Relaxed structures: Ti2InN

A uniaxial stress strained Ti2InN along [0001]. Positive strain is tensile. Indices refer to the conventional cell of the ordered crystal (P63/mmc). The atoms and the rest of the lattice relaxed, so that the only stress is the imposed one.

Ti2InN (P63/mmc), -1.5% uniaxial strain along [0001], relaxed in LDA:
{"group": "P6_3/mmc", "cell": {"a": 3.05, "c": 13.532}, "sites": [["In", "2c", "1/3", "2/3", 0.25], ["N", "2a", 0, 0, 0], ["Ti", "4f", "1/3", "2/3", 0.5786]]}

Ti2InN (P63/mmc), +1.5% uniaxial strain along [0001], relaxed in LDA:
{"group": "P6_3/mmc", "cell": {"a": 3.013, "c": 13.944}, "sites": [["In", "2c", "1/3", "2/3", 0.25], ["N", "2a", 0, 0, 0], ["Ti", "4f", "1/3", "2/3", 0.5794]]}

Ti2InN (P63/mmc), +3% uniaxial strain along [0001], relaxed in LDA:
{"group": "P6_3/mmc", "cell": {"a": 3.002, "c": 14.15}, "sites": [["In", "2c", "1/3", "2/3", 0.25], ["N", "2a", 0, 0, 0], ["Ti", "4f", "1/3", "2/3", 0.5792]]}

Ti2InN (P63/mmc), +3% uniaxial strain along [0001], other dimensions held, relaxed in LDA:
{"group": "P6_3/mmc", "cell": {"a": 3.028, "c": 14.15}, "sites": [["In", "2c", "1/3", "2/3", 0.25], ["N", "2a", 0, 0, 0], ["Ti", "4f", "1/3", "2/3", 0.5786]]}
